BaAl2S2Se2 (Cccm)

The starting structure is a calculated one, made by putting other elements into a structure from the Materials Project or the Crystallography Open Database and relaxing it with the learned potential PET-OMat.

Method
Our DFT code relaxed the cell in HSE06, with our DFT code's soft PAW datasets, plane waves to 420 eV, Gaussian smearing of 0.02 eV. A copy was also relaxed with the machine-learned potential PET-OMat-S and PBEsol (our DFT code).

Computing times, on virtual CPUs of a shared AMD EPYC server
Method | k-points | One run
HSE06 (our DFT code) | 5×5×2 | 62 s on 4 CPUs
HSE06 (VASP) | 2×2×1 | not given
PBEsol (our DFT code) | 5×5×2 | 47 s on 1 CPU
r2SCAN (our DFT code) | 5×5×2 | 69 s on 1 CPU
r2SCAN+D3(BJ) (our DFT code) | 5×5×2 | 40 s on 1 CPU
r2SCANh (our DFT code) | 3×3×1 | 70 s on 1 CPU
PET-OMat-S | n/a | under 1 s on 1 CPU
One run is the wall time to compute the 14-atom cell from scratch, at fixed geometry with those k-points, plus any analysis of its bands, orbitals and charges, which differs between methods. Semilocal runs correct the energies, forces and stresses of HSE06 (VASP) for a coarse k-mesh, and a single run's time leaves them out.

The formation energy's elemental references include the S8 molecule.

Structure
{"space_group": "Cccm (No. 66)", "abc_angstrom": [6.086, 11.312, 11.24], "angles": [90, 90, 90], "sites": [["Al", "8l", 0.0075, 0.7408, 0], ["S", "8l", 0.2668, 0.5987, 0], ["Se", "8k", 0.25, 0.25, 0.1612], ["Ba", "4a", 0, 0, 0.25]]}

Ba has 4 S at 3.34 and 4 Se at 3.36 Å; Al has 2 S at 2.25 to 2.28 and 2 Se at 2.40 Å.

Stability
At 0 K, PBEsol finds no imaginary vibration at the zone centre.

Properties
Method | Formation energy (eV/atom) | Bulk modulus (GPa) | Shear modulus (GPa)
HSE06 | −1.582 | n/a | n/a
PET-OMat-S | −1.406 | 29 | 18
PBEsol | −1.404 | 34 | 19